Relaxed structures: Ba2La4Sb3O2

One point defect at a time was put into Ba2La4Sb3O2: O vacancy; O interstitial; B interstitial. The perfect cell has 33 atoms. Its lattice was held, and the atoms relaxed.

Ba2La4Sb3O2 (I4/mmm), relaxed in PBEsol:
{"group": "I4/mmm", "cell": {"a": 4.907, "c": 26.921}, "sites": [["Ba", "4e", 0, 0, 0.3038], ["La", "8g", 0, 0.5, 0.0793], ["O", "4e", 0, 0, 0.4051], ["Sb", "2a", 0, 0, 0], ["Sb", "4e", 0, 0, 0.1676]]}

Ba2La4Sb3O2 (I4/mmm), relaxed in r2SCAN+D3(BJ):
{"group": "I4/mmm", "cell": {"a": 4.951, "c": 27.122}, "sites": [["Ba", "4e", 0, 0, 0.3037], ["La", "8g", 0, 0.5, 0.0792], ["O", "4e", 0, 0, 0.4052], ["Sb", "2a", 0, 0, 0], ["Sb", "4e", 0, 0, 0.1682]]}

A neutral O vacancy in Ba2La4Sb3O2 (I4/mmm), 33-atom cell, relaxed in r2SCAN:
{"group": "Fmm2", "cell": {"a": 7.034, "b": 21.102, "c": 27.315}, "sites": [["Ba", "4a", 0, 0, 0.3011], ["Ba", "4a", 0, 0, 0.6956], ["Ba", "8c", 0, 0.1667, 0.8041], ["Ba", "8c", 0, 0.1668, 0.1957], ["La", "8b", 0.25, 0.25, 0.0792], ["La", "8b", 0.25, 0.25, 0.4207], ["La", "16e", 0.2454, 0.0859, 0.9222], ["La", "16e", 0.2494, 0.0833, 0.5787], ["O", "4a", 0, 0, 0.5956], ["O", "8c", 0, 0.1665, 0.0947], ["O", "8c", 0, 0.1677, 0.9041], ["Sb", "4a", 0, 0, 0.1669], ["Sb", "4a", 0, 0, 0.8338], ["Sb", "4a", 0, 0, 0], ["Sb", "8c", 0, 0.1654, 0.3324], ["Sb", "8c", 0, 0.1666, 0.6679], ["Sb", "8c", 0, 0.1678, 0.5002]]}

A neutral O vacancy in Ba2La4Sb3O2 (I4/mmm), 33-atom cell, relaxed in PBEsol:
{"group": "Fmm2", "cell": {"a": 6.94, "b": 20.819, "c": 26.921}, "sites": [["Ba", "4a", 0, 0, 0.3], ["Ba", "4a", 0, 0, 0.6961], ["Ba", "8c", 0, 0.1667, 0.8036], ["Ba", "8c", 0, 0.167, 0.1961], ["La", "8b", 0.25, 0.25, 0.0793], ["La", "8b", 0.25, 0.25, 0.4206], ["La", "16e", 0.2453, 0.0858, 0.9221], ["La", "16e", 0.2494, 0.0833, 0.5789], ["O", "4a", 0, 0, 0.5958], ["O", "8c", 0, 0.1665, 0.0949], ["O", "8c", 0, 0.1671, 0.9041], ["Sb", "4a", 0, 0, 0.1666], ["Sb", "4a", 0, 0, 0.8341], ["Sb", "4a", 0, 0, 0.9999], ["Sb", "8c", 0, 0.165, 0.3328], ["Sb", "8c", 0, 0.1665, 0.6676], ["Sb", "8c", 0, 0.1677, 0.5001]]}

A neutral O vacancy in Ba2La4Sb3O2 (I4/mmm), 33-atom cell, relaxed in r2SCAN+D3(BJ):
{"group": "Fmm2", "cell": {"a": 7.002, "b": 21.005, "c": 27.122}, "sites": [["Ba", "4a", 0, 0, 0.3005], ["Ba", "4a", 0, 0, 0.6963], ["Ba", "8c", 0, 0.1667, 0.8036], ["Ba", "8c", 0, 0.1668, 0.1963], ["La", "8b", 0.25, 0.25, 0.0793], ["La", "8b", 0.25, 0.25, 0.4206], ["La", "16e", 0.246, 0.0855, 0.922], ["La", "16e", 0.2493, 0.0833, 0.5788], ["O", "4a", 0, 0, 0.5959], ["O", "8c", 0, 0.1665, 0.0949], ["O", "8c", 0, 0.1675, 0.904], ["Sb", "4a", 0, 0, 0.1672], ["Sb", "4a", 0, 0, 0.8333], ["Sb", "4a", 0, 0, 0], ["Sb", "8c", 0, 0.1654, 0.3321], ["Sb", "8c", 0, 0.1666, 0.6682], ["Sb", "8c", 0, 0.1678, 0.5002]]}

A neutral O interstitial in Ba2La4Sb3O2 (I4/mmm), 33-atom cell, relaxed in r2SCAN:
{"group": "F222", "cell": {"a": 7.034, "b": 21.102, "c": 27.315}, "sites": [["Ba", "8h", 0.25, 0.25, 0.053], ["Ba", "16k", 0.2142, 0.0721, 0.9525], ["La", "8g", 0, 0, 0.1718], ["La", "8g", 0, 0, 0.3305], ["La", "16k", 0.0069, 0.1675, 0.1695], ["La", "16k", 0.0108, 0.1659, 0.6697], ["O", "4a", 0, 0, 0], ["O", "8h", 0.25, 0.25, 0.1587], ["O", "16k", 0.2428, 0.0829, 0.8397], ["Sb", "4d", 0.25, 0.25, 0.75], ["Sb", "8h", 0.25, 0.25, 0.5813], ["Sb", "8i", 0.25, 0.0844, 0.25], ["Sb", "16k", 0.2312, 0.0875, 0.4135]]}

A neutral O interstitial in Ba2La4Sb3O2 (I4/mmm), 33-atom cell, relaxed in PBEsol:
{"group": "F222", "cell": {"a": 6.94, "b": 20.819, "c": 26.921}, "sites": [["Ba", "8h", 0.25, 0.25, 0.0527], ["Ba", "16k", 0.2157, 0.0725, 0.9524], ["La", "8g", 0, 0, 0.1713], ["La", "8g", 0, 0, 0.3306], ["La", "16k", 0.0054, 0.1672, 0.1693], ["La", "16k", 0.0091, 0.1663, 0.6698], ["O", "4a", 0, 0, 0], ["O", "8h", 0.25, 0.25, 0.1583], ["O", "16k", 0.2441, 0.0829, 0.8403], ["Sb", "4d", 0.25, 0.25, 0.75], ["Sb", "8h", 0.25, 0.25, 0.5814], ["Sb", "8i", 0.25, 0.0843, 0.25], ["Sb", "16k", 0.2321, 0.0874, 0.4138]]}

A neutral O interstitial in Ba2La4Sb3O2 (I4/mmm), 33-atom cell, relaxed in r2SCAN+D3(BJ):
{"group": "F222", "cell": {"a": 7.002, "b": 21.005, "c": 27.122}, "sites": [["Ba", "8h", 0.25, 0.25, 0.0525], ["Ba", "16k", 0.2155, 0.0725, 0.9526], ["La", "8g", 0, 0, 0.1715], ["La", "8g", 0, 0, 0.3306], ["La", "16k", 0.0063, 0.1674, 0.1694], ["La", "16k", 0.0101, 0.1661, 0.6698], ["O", "4a", 0, 0, 0], ["O", "8h", 0.25, 0.25, 0.1586], ["O", "16k", 0.2432, 0.0829, 0.8402], ["Sb", "4d", 0.25, 0.25, 0.75], ["Sb", "8h", 0.25, 0.25, 0.581], ["Sb", "8i", 0.25, 0.0843, 0.25], ["Sb", "16k", 0.231, 0.0876, 0.414]]}

A neutral B interstitial in Ba2La4Sb3O2 (I4/mmm), 33-atom cell, relaxed in r2SCAN:
34
Lattice="4.9737 4.9737 0 4.9737 -9.9474 0 2.4869 2.4869 -13.6575" pbc="T T T"
La 7.387 -4.974 -11.484
La 4.944 -2.488 -11.455
La 9.874 -2.487 -11.484
La 7.388 -0.044 -11.455
La 4.857 2.488 -11.455
La 7.387 5.017 -11.455
B 7.387 2.487 -11.356
O 9.838 -4.937 -11.071
O 9.91 -0.036 -11.071
O 4.901 0 -11.039
Sb 7.369 -7.442 -9.034
Sb 7.405 -2.505 -9.034
Sb 7.387 2.487 -9.01
Ba 4.914 -4.987 -8.298
Ba 9.861 -4.961 -8.298
Ba 4.901 0 -8.294
Ba 7.394 -7.467 -5.385
Ba 7.381 -2.48 -5.385
Ba 7.387 2.487 -5.358
Sb 4.897 -4.97 -4.62
Sb 9.878 -4.977 -4.62
Sb 4.901 0 -4.59
O 7.388 -7.461 -2.592
O 2.414 -2.487 -2.57
O 7.387 -2.486 -2.592
La 4.901 -7.461 -2.226
La 7.387 -4.974 -2.226
La 4.904 -2.505 -2.187
La 2.395 0.004 -2.187
La 7.406 -0.004 -2.187
La 4.897 2.505 -2.187
Sb 4.901 0 -0.088
Sb 4.938 -5.011 -0.036
Sb 9.837 -4.937 -0.036

A neutral B interstitial in Ba2La4Sb3O2 (I4/mmm), 33-atom cell, relaxed in PBEsol:
34
Lattice="4.9071 4.9071 0 4.9071 -9.8142 0 2.4536 2.4536 -13.4604" pbc="T T T"
La 7.289 -4.907 -11.315
La 4.897 -2.458 -11.294
La 9.742 -2.454 -11.315
La 7.293 -0.063 -11.294
La 4.772 2.458 -11.294
La 7.284 4.97 -11.294
B 7.289 2.454 -11.192
O 9.713 -4.878 -10.896
O 4.835 0 -10.865
O 9.771 -0.029 -10.896
Sb 7.268 -7.34 -8.912
Sb 7.309 -2.474 -8.912
Sb 7.289 2.454 -8.904
Ba 4.85 -4.922 -8.166
Ba 9.727 -4.892 -8.166
Ba 4.835 0 -8.17
Ba 7.299 -7.371 -5.318
Ba 7.278 -2.443 -5.318
Ba 7.289 2.454 -5.291
Sb 4.829 -4.901 -4.54
Sb 9.748 -4.913 -4.54
Sb 4.835 0 -4.52
O 7.291 -7.363 -2.56
O 7.286 -2.451 -2.56
O 2.381 -2.454 -2.541
La 4.835 -7.361 -2.202
La 7.289 -4.907 -2.202
La 4.837 -2.463 -2.155
La 2.372 0.002 -2.155
La 7.298 -0.002 -2.155
La 4.833 2.463 -2.155
Sb 4.835 0 -0.053
Sb 4.873 -4.945 -0.043
Sb 9.704 -4.869 -0.043

A neutral B interstitial in Ba2La4Sb3O2 (I4/mmm), 33-atom cell, relaxed in r2SCAN+D3(BJ):
34
Lattice="4.951 4.951 0 4.951 -9.9021 0 2.4755 2.4755 -13.5612" pbc="T T T"
La 7.354 -4.951 -11.404
La 4.926 -2.476 -11.375
La 9.829 -2.476 -11.404
La 7.355 -0.048 -11.375
La 4.83 2.476 -11.375
La 7.353 4.999 -11.375
B 7.354 2.476 -11.268
O 9.795 -4.916 -10.986
O 4.878 0 -10.955
O 9.864 -0.035 -10.986
Sb 7.335 -7.408 -8.965
Sb 7.372 -2.494 -8.965
Sb 7.354 2.476 -8.938
Ba 4.891 -4.964 -8.226
Ba 9.816 -4.938 -8.226
Ba 4.878 0 -8.223
Ba 7.362 -7.434 -5.36
Ba 7.346 -2.468 -5.36
Ba 7.354 2.476 -5.335
Sb 9.833 -4.955 -4.594
Sb 4.874 -4.947 -4.594
Sb 4.878 0 -4.566
O 7.355 -7.427 -2.581
O 2.403 -2.476 -2.559
O 7.353 -2.475 -2.581
La 4.878 -7.427 -2.213
La 7.354 -4.951 -2.213
La 4.881 -2.491 -2.171
La 2.387 0.003 -2.171
La 7.369 -0.003 -2.171
La 4.875 2.491 -2.171
Sb 4.878 0 -0.079
Sb 4.916 -4.988 -0.038
Sb 9.792 -4.914 -0.038
